Relaxed structures: Mg2TiSiO6

Hydrostatic pressure was applied to Mg2TiSiO6. The atoms and the lattice relaxed at each pressure.

Mg2TiSiO6 (R3), relaxed in RPBE (GPAW):
{"group": "R3", "cell": {"a": 5.008, "c": 13.879}, "sites": [["Mg", "3a", 0, 0, 0.3556], ["Mg", "3a", 0, 0, 0.638], ["O", "9b", 0.0046, 0.6239, 0.578], ["O", "9b", 0.0094, 0.2954, 0.7591], ["Si", "3a", 0, 0, 0.8472], ["Ti", "3a", 0, 0, 0.148]]}

Mg2TiSiO6 (R3), relaxed in r2SCAN+rVV10 (VASP):
{"group": "R3", "cell": {"a": 4.909, "c": 13.504}, "sites": [["Mg", "3a", 0, 0, 0.3612], ["Mg", "3a", 0, 0, 0.6457], ["O", "9b", 0.0457, 0.3744, 0.908], ["O", "9b", 0.047, 0.7088, 0.7546], ["Si", "3a", 0, 0, 0.1525], ["Ti", "3a", 0, 0, 0.8529]]}

Mg2TiSiO6 (R3), at 3 GPa, relaxed in PBE (VASP):
{"group": "R3", "cell": {"a": 4.939, "c": 13.601}, "sites": [["Mg", "3a", 0, 0, 0.3619], ["Mg", "3a", 0, 0, 0.6454], ["O", "9b", 0.0461, 0.3732, 0.9079], ["O", "9b", 0.0471, 0.7093, 0.7546], ["Si", "3a", 0, 0, 0.1523], ["Ti", "3a", 0, 0, 0.8532]]}

Mg2TiSiO6 (R3), at 6 GPa, relaxed in PBE (VASP):
{"group": "R3", "cell": {"a": 4.918, "c": 13.502}, "sites": [["Mg", "3a", 0, 0, 0.3543], ["Mg", "3a", 0, 0, 0.638], ["O", "9b", 0.0043, 0.624, 0.5792], ["O", "9b", 0.005, 0.2929, 0.7586], ["Si", "3a", 0, 0, 0.8479], ["Ti", "3a", 0, 0, 0.1464]]}

Mg2TiSiO6 (R3), at 9 GPa, relaxed in PBE (VASP):
{"group": "R3", "cell": {"a": 4.899, "c": 13.412}, "sites": [["Mg", "3a", 0, 0, 0.362], ["Mg", "3a", 0, 0, 0.6459], ["O", "9b", 0.0448, 0.3743, 0.9082], ["O", "9b", 0.0467, 0.7093, 0.7538], ["Si", "3a", 0, 0, 0.152], ["Ti", "3a", 0, 0, 0.854]]}

Mg2TiSiO6 (R3), at 9 GPa, relaxed in RPBE (GPAW):
{"group": "R3", "cell": {"a": 4.94, "c": 13.569}, "sites": [["Mg", "3a", 0, 0, 0.3545], ["Mg", "3a", 0, 0, 0.638], ["O", "9b", 0.0039, 0.624, 0.5792], ["O", "9b", 0.0056, 0.2937, 0.7585], ["Si", "3a", 0, 0, 0.8476], ["Ti", "3a", 0, 0, 0.1467]]}

Mg2TiSiO6 (R3), at 9 GPa, relaxed in r2SCAN+rVV10 (VASP):
{"group": "R3", "cell": {"a": 4.853, "c": 13.25}, "sites": [["Mg", "3a", 0, 0, 0.3536], ["Mg", "3a", 0, 0, 0.6386], ["O", "9b", 0.0013, 0.2908, 0.7582], ["O", "9b", 0.0044, 0.6247, 0.5798], ["Si", "3a", 0, 0, 0.8479], ["Ti", "3a", 0, 0, 0.146]]}
